Ca2Rh3 (Immm)

Ca2Rh3 was built from Ca2Pd3 (Immm) by replacing Pd by Rh.

How was it computed?
The geometry is from r2SCAN (500 eV cutoff) under symmetry constraints. Single-point runs followed with the hybrid HSE06. Values from PBEsol follow a separate relaxation.

Computing times, on virtual CPUs of a shared Intel Xeon server
Method | k-points | One run
r2SCAN | 11×11×11 | 1.9 min on 4 CPUs
PBEsol | 11×11×11 | 4.3 min on 1 CPU
r2SCAN+rVV10 | 11×11×11 | 55 s on 2 CPUs
HSE06 | 9×9×9 | 63 s on 16 CPUs
HSE12s | 9×9×9 | 82 s on 16 CPUs
One run is the wall time to compute the 5-atom cell from scratch, at fixed geometry with those k-points, plus any analysis of its bands, orbitals and charges, which differs between methods.

r2SCAN tends to overstate a metal's moments. The plasma energy is the unscreened one, from the bands' slopes on the Fermi surface, which was sampled on a fine grid of its own, and not on the k-mesh. It is not the plasmon's energy, which is shifted by transitions between bands. Among metals that have been measured, Drude fits to optical data mostly come within 10% of such values for simple and noble metals. They are up to about 40% lower for transition metals and their compounds, and lower still for strongly correlated ones. The mean over directions is a root mean square. HSE06 tends to make a metal's bands too wide and its moments too large, so a GGA is often nearer to measurement. The spins were started parallel, and another order may lie lower.

Where are the atoms?
The crystal is orthorhombic (Immm). Its primitive cell in extended XYZ format, in Å:
5
Lattice="-2.2262 2.5449 4.4866 2.2262 -2.5449 4.4866 2.2262 2.5449 -4.4866" pbc="T T T"
Ca 0 0 2.717
Ca 0 0 6.257
Rh 2.226 0 0
Rh 0 1.325 0
Rh 0 3.765 0

What does the calculation predict?
Property | Method and value
Formation energy (eV/atom) | r2SCAN gives −0.369, PBEsol gives −0.256
Spin moment per atom (μB) | r2SCAN gives 0.28, HSE06 gives 0.29, PBEsol gives 0.15
Volume per atom (Å³) | r2SCAN gives 20.33, PBEsol gives 19.81
Drude plasma energy (mean over directions), in eV | r2SCAN gives 4.74, PBEsol gives 4.88

It has no band gap in r2SCAN, and the states at the Fermi level are mainly Rh d. It has none in HSE06 or HSE12s either.

What is known of its stability?
At 0 K, PBEsol finds no imaginary vibration at the zone centre.